Relaxed structures: CoAg2Cu2

Biaxial strain was applied to CoAg2Cu2 in the (001) plane. Positive strain is tensile. Indices refer to the conventional cell of the ordered crystal (I4/mmm). The atoms and the rest of the lattice relaxed, so that the only stress is the imposed one.

CoAg2Cu2 (I4/mmm), spin-polarized, relaxed in PBEsol (VASP):
{"group": "I4/mmm", "cell": {"a": 2.725, "c": 17.913}, "sites": [["Ag", "4e", 0, 0, 0.3105], ["Co", "2b", 0, 0, 0.5], ["Cu", "4e", 0, 0, 0.0847]]}

CoAg2Cu2 (I4/mmm), spin-polarized, relaxed in LDA (our DFT code):
{"group": "I4/mmm", "cell": {"a": 2.699, "c": 17.578}, "sites": [["Ag", "4e", 0, 0, 0.3108], ["Co", "2b", 0, 0, 0.5], ["Cu", "4e", 0, 0, 0.0844]]}

CoAg2Cu2 (I4/mmm), -1% biaxial strain in the (001) plane, spin-polarized, relaxed in PBEsol (VASP) (doubtful):
{"group": "I4/mmm", "cell": {"a": 2.698, "c": 18.229}, "sites": [["Ag", "4e", 0, 0, 0.3101], ["Co", "2b", 0, 0, 0.5], ["Cu", "4e", 0, 0, 0.0852]]}

CoAg2Cu2 (I4/mmm), -1% biaxial strain in the (001) plane, spin-polarized, relaxed in LDA (our DFT code) (doubtful):
{"group": "I4/mmm", "cell": {"a": 2.672, "c": 17.883}, "sites": [["Ag", "4e", 0, 0, 0.3105], ["Co", "2b", 0, 0, 0.5], ["Cu", "4e", 0, 0, 0.0848]]}

CoAg2Cu2 (I4/mmm), -1% biaxial strain in the (001) plane, spin-polarized, relaxed in r2SCAN (our DFT code) (doubtful):
{"group": "I4/mmm", "cell": {"a": 2.739, "c": 18.342}, "sites": [["Ag", "4e", 0, 0, 0.3106], ["Co", "2b", 0, 0, 0.5], ["Cu", "4e", 0, 0, 0.0853]]}

CoAg2Cu2 (I4/mmm), +1% biaxial strain in the (001) plane, spin-polarized, relaxed in PBEsol (VASP) (doubtful):
{"group": "I4/mmm", "cell": {"a": 2.752, "c": 17.608}, "sites": [["Ag", "4e", 0, 0, 0.3108], ["Co", "2b", 0, 0, 0.5], ["Cu", "4e", 0, 0, 0.0842]]}

CoAg2Cu2 (I4/mmm), +1% biaxial strain in the (001) plane, spin-polarized, relaxed in LDA (our DFT code) (doubtful):
{"group": "I4/mmm", "cell": {"a": 2.726, "c": 17.255}, "sites": [["Ag", "4e", 0, 0, 0.3112], ["Co", "2b", 0, 0, 0.5], ["Cu", "4e", 0, 0, 0.0839]]}

CoAg2Cu2 (I4/mmm), +1% biaxial strain in the (001) plane, spin-polarized, relaxed in r2SCAN (our DFT code) (doubtful):
{"group": "I4/mmm", "cell": {"a": 2.795, "c": 17.749}, "sites": [["Ag", "4e", 0, 0, 0.3111], ["Co", "2b", 0, 0, 0.5], ["Cu", "4e", 0, 0, 0.0845]]}

CoAg2Cu2 (I4/mmm), +2% biaxial strain in the (001) plane, spin-polarized, relaxed in PBEsol (VASP) (doubtful):
{"group": "I4/mmm", "cell": {"a": 2.78, "c": 17.299}, "sites": [["Ag", "4e", 0, 0, 0.3112], ["Co", "2b", 0, 0, 0.5], ["Cu", "4e", 0, 0, 0.0837]]}

CoAg2Cu2 (I4/mmm), +2% biaxial strain in the (001) plane, spin-polarized, relaxed in LDA (our DFT code) (doubtful):
{"group": "I4/mmm", "cell": {"a": 2.753, "c": 16.951}, "sites": [["Ag", "4e", 0, 0, 0.3115], ["Co", "2b", 0, 0, 0.5], ["Cu", "4e", 0, 0, 0.0834]]}

CoAg2Cu2 (I4/mmm), +2% biaxial strain in the (001) plane, spin-polarized, relaxed in r2SCAN (our DFT code) (doubtful):
{"group": "I4/mmm", "cell": {"a": 2.822, "c": 17.45}, "sites": [["Ag", "4e", 0, 0, 0.3114], ["Co", "2b", 0, 0, 0.5], ["Cu", "4e", 0, 0, 0.0842]]}

CoAg2Cu2 (I4/mmm), +2% biaxial strain in the (001) plane, other dimensions held, spin-polarized, relaxed in PBEsol (VASP) (doubtful):
{"group": "I4/mmm", "cell": {"a": 2.78, "c": 17.913}, "sites": [["Ag", "4e", 0, 0, 0.311], ["Co", "2b", 0, 0, 0.5], ["Cu", "4e", 0, 0, 0.0837]]}

CoAg2Cu2 (I4/mmm), +2% biaxial strain in the (001) plane, other dimensions held, spin-polarized, relaxed in LDA (our DFT code) (doubtful):
{"group": "I4/mmm", "cell": {"a": 2.753, "c": 17.57}, "sites": [["Ag", "4e", 0, 0, 0.3114], ["Co", "2b", 0, 0, 0.5], ["Cu", "4e", 0, 0, 0.0834]]}

CoAg2Cu2 (I4/mmm), +2% biaxial strain in the (001) plane, other dimensions held, spin-polarized, relaxed in r2SCAN (our DFT code) (doubtful):
{"group": "I4/mmm", "cell": {"a": 2.822, "c": 18.048}, "sites": [["Ag", "4e", 0, 0, 0.3115], ["Co", "2b", 0, 0, 0.5], ["Cu", "4e", 0, 0, 0.0841]]}
